Monoclinic CoAgAl2 from first principles

This crystal was derived from NiAgAl2 (C2/m; itself made from Al by substitution) by replacing Ni by Co.

Method
Structure relaxed by PBE in the program VASP. Relaxed separately: the machine-learned potential MACE-MPA-0.

Computing times, on virtual CPUs of a shared server
Method | k-points | One run
PBE (VASP) | 15×15×8 | 3.2 min on 1 CPU
rSCAN (VASP) | 15×15×8 | 3.9 min on 8 CPUs
MACE-MPA-0 | n/a | under 1 s on 1 CPU
One run is the wall time to compute the 4-atom cell from scratch, at fixed geometry with those k-points, plus any analysis of its bands, orbitals and charges, which differs between methods.

The density of states is a broadened average over interpolated bands, and can be 20% or more from the value at the Fermi level itself. The properties listed below are for a state with no moment on Co. The Fermi velocity is from interpolated bands, which at times puts it 10 to 20% too low.

Structure
Monoclinic, C2/m (No. 12), with a = 8.364 Å, b = 2.855 Å, c = 4.973 Å, β = 102.4°
Al 4i (0.236, 0, 0.717)
Co 2d (0, 1/2, 1/2)
Ag 2a (0, 0, 0)

Stability
At 0 K, local-orbital PBE in the program CP2K finds no imaginary vibration at the zone centre.

Properties
Property | Method and value
Formation energy (eV/atom) | PBE gives −0.109, MACE-MPA-0 gives −0.101
Volume per atom (Å³) | PBE gives 14.50, MACE-MPA-0 gives 14.45
Bulk modulus (GPa) | MACE-MPA-0 gives 106
Density of states at E_F (states/eV per atom) | PBE gives 0.55
Shear modulus (GPa) | MACE-MPA-0 gives 42
Debye temperature from elasticity (K) | MACE-MPA-0 gives 351
Highest phonon at Γ (cm⁻¹) | MACE-MPA-0 gives 291
Mean Fermi velocity (10⁵ m/s) | PBE gives 4.1

It has no band gap in PBE, and the states at the Fermi level are mainly Co d.